Relaxed structures from a DFT study of Ru on Al's site in AlN (P63mc)

They can include metastable forms, forms that only their symmetry keeps from distorting, and reference structures, such as a clean host or a free molecule. Many lattices were held, and may come from another functional.

A supercell with the defect (35 Al, 36 N and 1 Ru atoms, charge +1), relaxed in r2SCAN:
72
Lattice="9.3154 0 0 4.6577 8.0673 0 0 0 9.952" pbc="T T T"
Al 3.147 1.808 0.034
Al 6.168 1.808 0.034
Al 4.657 4.482 0.008
Al 7.727 4.511 0.034
Al 10.902 4.51 0.034
Al 6.217 7.126 0.034
Al 12.413 7.126 0.034
Al 9.315 7.171 0.011
N 3.107 1.793 1.915
N 6.207 1.793 1.915
N 9.315 1.793 1.907
N 4.657 4.482 1.902
N 7.76 4.484 1.915
N 10.87 4.484 1.915
N 6.21 7.168 1.915
N 9.315 7.171 1.905
N 12.419 7.168 1.915
Al 1.564 0.89 2.502
Al 4.657 0.89 2.507
Al 7.751 0.89 2.502
Al 3.109 3.588 2.506
Al 6.205 3.588 2.506
Al 9.315 3.599 2.502
Al 4.657 6.269 2.506
Al 7.768 6.278 2.507
Al 10.862 6.278 2.507
N 1.546 0.9 4.404
N 4.657 0.893 4.396
N 7.769 0.9 4.404
N 3.108 3.587 4.396
N 6.207 3.587 4.396
N 9.315 3.578 4.404
N 4.657 6.271 4.396
N 7.765 6.276 4.396
N 10.865 6.276 4.396
Al 3.111 1.797 4.976
Al 6.204 1.797 4.977
Al 9.315 1.793 4.997
Al 4.657 4.482 4.99
Al 7.755 4.485 4.976
Al 10.875 4.485 4.977
Al 6.209 7.163 4.977
Al 9.315 7.171 4.988
Al 12.421 7.163 4.976
N 3.111 1.797 6.873
N 6.203 1.797 6.874
N 9.315 1.793 6.945
N 4.657 4.482 6.89
N 7.755 4.485 6.873
N 10.875 4.485 6.874
N 6.209 7.163 6.874
N 9.315 7.171 6.887
N 12.421 7.163 6.873
Al 1.582 0.879 7.422
Al 7.733 0.879 7.422
Al 9.315 3.62 7.422
Al 4.657 0.896 7.463
Al 3.106 3.586 7.466
Al 6.208 3.586 7.466
Al 4.657 6.273 7.466
Al 7.762 6.274 7.463
Al 10.868 6.274 7.463
N 1.637 0.847 9.34
N 7.678 0.847 9.34
N 9.315 3.683 9.34
N 4.657 0.894 9.365
N 3.102 3.584 9.372
N 6.213 3.584 9.372
N 4.657 6.278 9.372
N 7.765 6.276 9.365
N 10.865 6.276 9.365
Ru 9.315 1.793 9.811

A supercell with the defect (95 Al, 96 N and 1 Ru atoms, charge +1), relaxed in r2SCAN:
192
Lattice="12.4205 0 0 6.2102 10.7565 0 0 0 14.928" pbc="T T T"
Al 3.158 1.81 0.032
Al 6.21 1.794 0.011
Al 9.261 1.81 0.032
Al 4.665 4.486 0.01
Al 7.756 4.486 0.009
Al 10.829 4.52 0.031
Al 14.014 4.519 0.032
Al 6.211 7.163 0.01
Al 9.315 7.171 0.01
Al 12.42 7.176 0.01
Al 15.526 7.17 0.011
Al 7.777 9.807 0.031
Al 17.065 9.805 0.032
Al 10.872 9.857 0.01
Al 13.968 9.857 0.01
N 3.11 1.795 1.913
N 6.21 1.792 1.907
N 9.31 1.794 1.912
N 12.42 1.792 1.894
N 4.657 4.481 1.906
N 7.763 4.481 1.906
N 10.863 4.485 1.912
N 13.977 4.485 1.912
N 6.21 7.171 1.906
N 9.315 7.171 1.907
N 12.42 7.17 1.907
N 15.525 7.171 1.907
N 7.763 9.854 1.912
N 10.867 9.86 1.907
N 13.973 9.86 1.907
N 17.077 9.854 1.912
Al 1.566 0.889 2.496
Al 4.664 0.893 2.507
Al 7.757 0.893 2.507
Al 10.854 0.889 2.497
Al 3.11 3.588 2.511
Al 6.21 3.586 2.501
Al 9.311 3.588 2.511
Al 12.421 3.601 2.496
Al 4.658 6.275 2.501
Al 7.763 6.275 2.5
Al 10.868 6.281 2.507
Al 13.973 6.281 2.507
Al 6.211 8.959 2.51
Al 9.321 8.96 2.507
Al 12.42 8.964 2.5
Al 15.52 8.96 2.507
N 1.549 0.899 4.39
N 4.657 0.897 4.4
N 7.764 0.897 4.4
N 10.873 0.899 4.39
N 3.105 3.586 4.402
N 6.211 3.586 4.396
N 9.316 3.586 4.402
N 12.421 3.581 4.39
N 4.658 6.275 4.396
N 7.763 6.275 4.396
N 10.869 6.274 4.4
N 13.973 6.274 4.4
N 6.211 8.965 4.402
N 9.316 8.965 4.4
N 12.421 8.964 4.395
N 15.526 8.965 4.4
Al 3.104 1.792 4.99
Al 6.21 1.794 4.99
Al 9.316 1.793 4.99
Al 12.42 1.793 4.995
Al 4.66 4.483 4.989
Al 7.761 4.483 4.989
Al 10.869 4.482 4.99
Al 13.972 4.481 4.991
Al 6.21 7.169 4.989
Al 9.314 7.17 4.989
Al 12.42 7.173 4.99
Al 15.527 7.17 4.99
Al 7.763 9.861 4.99
Al 10.869 9.859 4.99
Al 13.972 9.859 4.99
Al 17.078 9.861 4.99
N 3.102 1.79 6.889
N 6.21 1.793 6.885
N 9.318 1.79 6.889
N 12.42 1.792 6.893
N 4.658 4.482 6.885
N 7.762 4.482 6.885
N 10.871 4.48 6.889
N 13.969 4.48 6.889
N 6.21 7.17 6.885
N 9.314 7.17 6.885
N 12.42 7.171 6.885
N 15.526 7.17 6.885
N 7.763 9.863 6.889
N 10.868 9.859 6.885
N 13.972 9.859 6.885
N 17.078 9.863 6.889
Al 1.552 0.897 7.482
Al 4.659 0.895 7.471
Al 7.761 0.895 7.471
Al 10.869 0.897 7.482
Al 3.107 3.587 7.47
Al 6.21 3.586 7.473
Al 9.314 3.587 7.47
Al 12.42 3.585 7.482
Al 4.658 6.274 7.473
Al 7.762 6.274 7.473
Al 10.868 6.277 7.471
Al 13.973 6.277 7.471
Al 6.21 8.962 7.47
Al 9.317 8.963 7.471
Al 12.42 8.964 7.474
Al 15.524 8.963 7.471
N 1.55 0.899 9.391
N 4.66 0.896 9.369
N 7.762 0.896 9.369
N 10.871 0.899 9.391
N 3.108 3.587 9.369
N 6.211 3.586 9.372
N 9.313 3.588 9.369
N 12.421 3.582 9.391
N 4.658 6.275 9.372
N 7.763 6.275 9.372
N 10.869 6.277 9.37
N 13.973 6.277 9.37
N 6.211 8.961 9.369
N 9.318 8.964 9.37
N 12.421 8.964 9.372
N 15.524 8.963 9.37
Al 3.115 1.797 9.95
Al 9.306 1.797 9.95
Al 13.982 4.488 9.95
Al 17.077 9.849 9.95
Al 6.21 1.794 9.955
Al 12.42 1.793 9.97
Al 4.66 4.483 9.958
Al 7.76 4.483 9.958
Al 10.86 4.488 9.95
Al 6.21 7.168 9.958
Al 9.315 7.171 9.955
Al 12.42 7.172 9.957
Al 15.526 7.17 9.955
Al 7.764 9.85 9.95
Al 10.869 9.859 9.956
Al 13.972 9.859 9.956
N 3.115 1.798 11.85
N 6.21 1.794 11.855
N 9.304 1.798 11.85
N 12.42 1.792 11.929
N 4.658 4.482 11.859
N 7.761 4.482 11.86
N 10.858 4.487 11.851
N 13.983 4.487 11.85
N 6.21 7.17 11.859
N 9.314 7.17 11.856
N 12.42 7.17 11.858
N 15.526 7.169 11.856
N 7.763 9.848 11.851
N 17.077 9.848 11.85
N 10.867 9.86 11.858
N 13.973 9.86 11.858
Al 1.586 0.877 12.397
Al 4.665 0.895 12.44
Al 7.755 0.895 12.44
Al 10.833 0.876 12.396
Al 3.111 3.589 12.442
Al 6.21 3.586 12.444
Al 9.31 3.588 12.442
Al 12.421 3.624 12.398
Al 4.658 6.275 12.444
Al 7.763 6.275 12.444
Al 10.865 6.282 12.441
Al 13.976 6.281 12.44
Al 6.21 8.958 12.442
Al 9.32 8.958 12.441
Al 12.42 8.964 12.445
Al 15.52 8.958 12.44
N 1.643 0.846 14.316
N 10.777 0.844 14.315
N 4.666 0.893 14.342
N 7.754 0.893 14.342
N 3.105 3.586 14.347
N 6.211 3.585 14.346
N 9.317 3.585 14.347
N 12.422 3.688 14.316
N 4.657 6.276 14.346
N 7.765 6.276 14.346
N 10.867 6.283 14.342
N 13.974 6.284 14.342
N 6.211 8.966 14.347
N 9.322 8.958 14.342
N 12.42 8.964 14.345
N 15.518 8.958 14.342
Ru 12.418 1.79 14.771

A supercell with the defect (35 Al, 36 N and 1 Ru atoms, charge +1), relaxed in HSE06 with r2SCAN's correction to the forces for the k-mesh:
72
Lattice="9.3133 0 0 4.6567 8.0656 0 0 0 9.9491" pbc="T T T"
Al 3.146 1.808 0.033
Al 6.168 1.808 0.033
Al 4.657 4.481 0.009
Al 7.727 4.509 0.033
Al 10.899 4.509 0.033
Al 6.216 7.126 0.033
Al 12.411 7.126 0.033
Al 9.314 7.17 0.012
N 3.104 1.791 1.915
N 6.204 1.791 1.915
N 9.311 1.79 1.9
N 4.654 4.478 1.903
N 7.756 4.48 1.915
N 10.865 4.48 1.914
N 6.207 7.165 1.915
N 9.311 7.167 1.905
N 12.415 7.165 1.915
Al 1.564 0.889 2.503
Al 4.656 0.89 2.507
Al 7.749 0.889 2.503
Al 3.109 3.587 2.506
Al 6.204 3.587 2.506
Al 9.313 3.599 2.503
Al 4.656 6.267 2.506
Al 7.766 6.276 2.507
Al 10.86 6.276 2.507
N 1.548 0.902 4.403
N 4.659 0.896 4.396
N 7.77 0.902 4.403
N 3.11 3.589 4.396
N 6.208 3.589 4.396
N 9.316 3.58 4.403
N 4.659 6.272 4.396
N 7.766 6.277 4.396
N 10.866 6.277 4.396
Al 3.111 1.797 4.976
Al 6.203 1.797 4.976
Al 9.314 1.793 4.996
Al 4.657 4.481 4.989
Al 7.754 4.484 4.976
Al 10.873 4.484 4.976
Al 6.208 7.162 4.976
Al 9.314 7.17 4.987
Al 12.419 7.162 4.976
N 3.108 1.794 6.874
N 6.2 1.794 6.874
N 9.311 1.79 6.941
N 4.654 4.478 6.888
N 7.752 4.482 6.873
N 10.87 4.482 6.874
N 6.205 7.159 6.873
N 9.311 7.167 6.885
N 12.416 7.16 6.874
Al 1.58 0.879 7.421
Al 7.733 0.88 7.421
Al 9.313 3.617 7.421
Al 4.657 0.896 7.462
Al 3.106 3.585 7.465
Al 6.207 3.585 7.465
Al 4.656 6.271 7.465
Al 7.761 6.273 7.461
Al 10.865 6.273 7.461
N 1.626 0.857 9.342
N 7.693 0.857 9.342
N 9.315 3.67 9.342
N 4.66 0.896 9.364
N 3.104 3.585 9.371
N 6.214 3.585 9.371
N 4.659 6.278 9.371
N 7.766 6.277 9.364
N 10.866 6.277 9.364
Ru 9.315 1.793 9.823

A supercell with the defect (35 Al, 36 N and 1 Ru atoms, charge +1), relaxed in PBEsol with r2SCAN's correction to the forces for the k-mesh:
72
Lattice="9.3391 0 0 4.6695 8.0879 0 0 0 9.9644" pbc="T T T"
Al 3.155 1.815 0.04
Al 6.184 1.815 0.04
Al 4.67 4.494 0.008
Al 7.747 4.521 0.04
Al 10.932 4.521 0.04
Al 6.233 7.145 0.04
Al 12.446 7.144 0.04
Al 9.339 7.189 0.012
N 3.114 1.796 1.924
N 6.219 1.796 1.924
N 9.336 1.795 1.862
N 4.667 4.491 1.907
N 7.777 4.494 1.923
N 10.896 4.494 1.924
N 6.224 7.183 1.923
N 9.336 7.187 1.91
N 12.449 7.182 1.924
Al 1.56 0.896 2.494
Al 4.669 0.891 2.514
Al 7.778 0.896 2.494
Al 3.118 3.598 2.513
Al 6.22 3.598 2.512
Al 9.339 3.599 2.494
Al 4.669 6.284 2.512
Al 7.788 6.294 2.514
Al 10.889 6.294 2.514
N 1.549 0.907 4.406
N 4.672 0.897 4.407
N 7.795 0.907 4.406
N 3.12 3.599 4.406
N 6.225 3.599 4.406
N 9.342 3.586 4.406
N 4.672 6.289 4.406
N 7.788 6.295 4.407
N 10.895 6.295 4.407
Al 3.118 1.802 4.981
Al 6.222 1.802 4.981
Al 9.339 1.798 5.007
Al 4.67 4.494 5
Al 7.777 4.495 4.981
Al 10.902 4.495 4.981
Al 6.225 7.183 4.981
Al 9.339 7.19 4.998
Al 12.454 7.183 4.981
N 3.116 1.8 6.884
N 6.217 1.8 6.884
N 4.667 4.491 6.903
N 7.772 4.494 6.884
N 10.9 4.494 6.884
N 6.222 7.179 6.884
N 9.336 7.187 6.9
N 12.45 7.179 6.883
N 9.336 1.795 6.967
Al 1.588 0.88 7.436
Al 7.75 0.88 7.435
Al 9.339 3.631 7.436
Al 4.669 0.899 7.473
Al 3.114 3.595 7.476
Al 6.225 3.595 7.477
Al 4.669 6.289 7.477
Al 7.782 6.29 7.473
Al 10.896 6.29 7.473
N 1.639 0.855 9.358
N 4.672 0.899 9.379
N 7.705 0.854 9.358
N 3.112 3.595 9.386
N 6.233 3.595 9.386
N 9.342 3.689 9.359
N 4.672 6.297 9.387
N 7.787 6.294 9.379
N 10.896 6.294 9.38
Ru 9.339 1.797 9.774
